Relaxed structures: YIrO5

In YIrO5, one O atom in 20 (site 1 of 3) was replaced by F, P or S. All runs used one cell of 28 atoms, in which the atoms and the lattice relaxed.

YIrO5 (C2/c), relaxed in PBEsol:
{"group": "C2/c", "cell": {"a": 8.896, "b": 6.436, "c": 7.343, "beta": 114.25}, "sites": [["Ir", "4a", 0, 0, 0], ["O", "4e", 0, 0.1014, 0.75], ["O", "8f", 0.0139, 0.2964, 0.4676], ["O", "8f", 0.2193, 0.018, 0.1138], ["Y", "4e", 0, 0.4588, 0.75]]}

YIrO5 (C2/c), relaxed in r2SCAN:
{"group": "C2/c", "cell": {"a": 8.935, "b": 6.466, "c": 7.369, "beta": 114.21}, "sites": [["Ir", "4a", 0, 0, 0], ["O", "4e", 0, 0.1007, 0.75], ["O", "8f", 0.0143, 0.2964, 0.4686], ["O", "8f", 0.2169, 0.0181, 0.1126], ["Y", "4e", 0, 0.4594, 0.75]]}

F substituting for O (site 1 of 3) in YIrO5 (C2/c), 1 in 20, relaxed in PBEsol:
28
Lattice="0 -6.4679 0 1.3976 3.234 6.7343 -8.8825 0 0.0291" pbc="T T T"
Ir -0.015 -6.449 0.034
O -4.592 -5.189 0.175
O -0.231 -1.897 0.232
O -2.87 -3.308 0.814
O -7.256 -0.104 0.774
Y -0.761 -3.468 1.687
F -5.202 -2.571 1.702
Y -5.202 -0.192 1.702
O -0.761 0.667 1.687
O -7.534 -3.308 2.589
O -3.148 -0.104 2.629
O -1.291 -1.897 3.142
O -5.812 1.279 3.228
Ir -1.507 0.019 3.341
Ir -6.017 -3.259 3.509
O -1.713 -4.538 3.552
O -6.171 -1.34 3.667
O -4.337 -3.143 4.066
O 0.076 0.115 4.168
Y -2.26 -3.002 5.023
O -2.288 -0.677 5.032
O -6.719 -3.911 5.106
Y -6.746 0.232 5.114
O -0.2 -3.119 5.941
O -4.67 0.091 6.072
O -2.835 1.894 6.471
O -7.294 -1.304 6.586
Ir -2.99 -0.025 6.629

F substituting for O (site 1 of 3) in YIrO5 (C2/c), 1 in 20, relaxed in r2SCAN:
28
Lattice="0 -6.4903 0 1.4013 3.2452 6.7634 -8.9124 0 0.0306" pbc="T T T"
Ir -0.018 -6.469 0.038
O -4.61 -5.209 0.169
O -0.246 -1.902 0.219
O -2.906 -3.321 0.829
O -7.294 -0.119 0.767
Y -0.764 -3.47 1.695
F -5.22 -2.584 1.71
Y -5.22 -0.196 1.71
O -0.764 0.659 1.695
O -7.534 -3.321 2.59
O -3.146 -0.119 2.652
O -1.282 -1.902 3.17
O -5.83 1.282 3.251
Ir -1.51 0.021 3.351
Ir -6.038 -3.272 3.527
O -1.723 -4.553 3.552
O -6.199 -1.349 3.683
O -4.36 -3.148 4.056
O 0.056 0.123 4.192
Y -2.267 -3.016 5.039
O -6.737 -3.912 5.124
O -2.302 -0.667 5.059
Y -6.771 0.229 5.144
O -0.182 -3.122 5.961
O -4.679 0.097 6.127
O -2.84 1.897 6.5
O -7.315 -1.307 6.631
Ir -3 -0.027 6.656

P substituting for O (site 1 of 3) in YIrO5 (C2/c), 1 in 20, relaxed in PBEsol:
28
Lattice="0 -6.2958 0 1.0935 3.1479 6.7087 -9.0043 0 0.4426" pbc="T T T"
O -4.051 -4.863 0.347
O -2.409 -2.576 0.448
O 0.033 -2.008 0.371
Ir -8.93 -0.119 0.547
O -6.135 -3.485 0.822
O -7.31 -0.068 1.405
Y -0.852 -3.556 1.733
O -0.852 0.401 1.733
P -5.354 -2.643 1.954
Y -5.354 0.648 1.954
O -3.398 -0.068 2.503
O -4.573 -3.485 3.085
O -1.737 -2.008 3.094
Ir -1.779 -0.119 3.361
O -8.299 -2.576 3.459
O -1.852 -4.511 3.586
O -6.657 1.432 3.56
Ir -6.64 -2.96 3.901
O -0.177 -0.137 4.255
O -5.923 -1.386 4.554
O -2.739 -0.676 4.922
Y -2.419 -2.966 5.025
Y -7.196 0.182 5.591
O -6.876 2.472 5.694
O -0.433 -3.285 5.919
O -3.692 1.762 6.063
Ir -2.975 0.188 6.715
O -7.764 -1.363 7.031

S substituting for O (site 1 of 3) in YIrO5 (C2/c), 1 in 20, relaxed in PBEsol:
28
Lattice="-0.0654 -6.4137 0.0304 1.3171 3.1878 6.5494 -8.7475 -0.0904 0.146" pbc="T T T"
O -2.518 -3.445 0.179
O -4.567 -5.107 0.291
O -0.266 -1.889 0.27
O -7.066 -0.296 0.493
Y -0.773 -3.554 1.667
Y -5.183 -0.215 1.711
O -0.39 0.552 1.83
O -2.94 -0.112 2.141
O -7.265 -3.348 2.23
S -4.154 -2.797 2.262
O -1.305 -1.97 3.133
Ir -1.573 -0.059 3.29
O -5.701 1.216 3.306
O -1.855 -4.551 3.508
Ir -6.011 -3.255 3.51
O -6.252 -1.337 3.56
O -0.171 0.019 4.388
O -2.817 -0.624 4.666
O -4.771 -3.202 4.824
O -7.332 -3.896 4.879
Y -2.439 -2.947 4.937
Y -6.704 0.213 5.107
O -0.579 -3.038 6.218
O -7.299 -1.474 6.449
O -4.803 0.12 6.369
O -2.883 1.839 6.352
Ir 1.236 3.168 6.533
Ir -3.006 -0.034 6.584

S substituting for O (site 1 of 3) in YIrO5 (C2/c), 1 in 20, relaxed in r2SCAN:
28
Lattice="-0.0881 -6.4499 0.0186 1.3335 3.2226 6.6178 -8.821 -0.1209 0.1547" pbc="T T T"
Ir -0.08 -0.022 0.001
O -2.591 -3.511 0.191
O -4.655 -5.15 0.254
O -0.283 -1.907 0.264
O -7.163 -0.345 0.56
Y -0.799 -3.563 1.678
Y -5.224 -0.195 1.727
O -0.422 0.573 1.834
O -2.954 -0.059 2.193
O -7.344 -3.398 2.309
S -4.252 -2.799 2.257
O -1.337 -1.968 3.153
Ir -1.586 -0.052 3.319
O -5.762 1.194 3.358
O -1.86 -4.568 3.543
Ir -6.09 -3.301 3.564
O -6.324 -1.381 3.611
O -0.171 0.014 4.38
O -2.808 -0.631 4.715
O -4.826 -3.267 4.83
O -7.369 -3.944 4.962
Y -2.473 -2.972 4.972
Y -6.779 0.179 5.168
O -0.557 -3.033 6.243
O -4.804 0.152 6.376
O -2.876 1.854 6.425
O -7.354 -1.495 6.543
Ir -3.033 -0.028 6.628
